Crystal record: HfTi4Fe24 (I-43m)

The starting structure is that of Hf5Re24 (I-43m), with Re replaced by Fe, and the Hf on one of its sites replaced by Ti.

VASP relaxed the atoms and the lattice in PBE, with PBE PAW potentials (Ti_pv, Fe_pv, Hf_pv), a 520 eV cutoff, Gaussian smearing of 0.1 eV and 4×4×4 k-points along the computed cell's own vectors. The spins are collinear and spin–orbit coupling is left out, so no moment has an orbital part. An atom's moment is the part within a sphere round it, so the atoms' moments needn't add up to the cell's. In a test, such moments on V to Ni lay typically 0.2 to 0.4 μB from measured ordered moments.

Computing times, on virtual CPUs of a shared Intel Xeon server
Method | k-points | Work | Runs | Total CPU time
PBE (VASP) | 4×4×4 | 1 cell of 29 atoms, relaxed | 3 | 3.1 h
A total includes any relaxation, mostly from another method's geometry, and further runs for band edges, spin states, other properties or references, whose cells and meshes can differ.

The PBE formation energy is against the pure elements, each relaxed by the same method, and has no fitted corrections. In a test on known compounds, such values lay typically 0.05 eV per atom from measured enthalpies, and over 0.18 in one case of ten. It doesn't show whether the crystal is stable against other compounds.

Net spin moment of the 29-atom cell: PBE gives 45.10 μB
Formation energy: PBE gives −0.095 eV/atom
Volume: PBE gives 12.30 Å³ per atom

In PBE the state given has antiparallel spins that don't cancel, and no gap or one of under 0.1 eV. Its spins started with sizes of 3 μB on Fe. The crystal was relaxed from a start with parallel spins. No other order was tried, so the true one is left open. The relaxation kept the symmetry of the atoms and their starting spins. Any distortions of under 0.02 Å were then averaged out.

The crystal is cubic (I-43m). Its 29-atom cell in fractional coordinates:
a, b, c = 7.739, 7.739, 7.739 Å; α, β, γ = 109.47°, 109.47°, 109.47°
Ti 0 0.6172 0
Ti 0.3828 0.3828 0.3828
Ti 0.6172 0 0
Ti 0 0 0.6172
Fe 0.6013 0.6013 0.2755
Fe 0.8075 0.8075 0.1859
Fe 0.8075 0.1859 0.8075
Fe 0.2755 0.6013 0.6013
Fe 0 0.6742 0.3987
Fe 0.3258 0.7245 0.3258
Fe 0.6742 0 0.3987
Fe 0.6217 0.8141 0.6217
Fe 0.3258 0.3258 0.7245
Fe 0.3783 0.1925 0
Fe 0.3987 0 0.6742
Fe 0 0.3987 0.6742
Fe 0.3783 0 0.1925
Fe 0.6217 0.6217 0.8141
Fe 0.3987 0.6742 0
Fe 0.8141 0.6217 0.6217
Fe 0 0.3783 0.1925
Fe 0 0.1925 0.3783
Fe 0.6742 0.3987 0
Fe 0.1859 0.8075 0.8075
Fe 0.6013 0.2755 0.6013
Fe 0.7245 0.3258 0.3258
Fe 0.1925 0.3783 0
Fe 0.1925 0 0.3783
Hf 0 0 0

Spin moments in μB, in the same order of atoms:
PBE: −0.73 −0.73 −0.73 −0.73 2.26 1.89 1.89 2.26 2.26 2.26 2.26 1.89 2.26 1.89 2.26 2.26 1.89 1.89 2.26 1.89 1.89 1.89 2.26 1.89 2.26 2.26 1.89 1.89 −0.45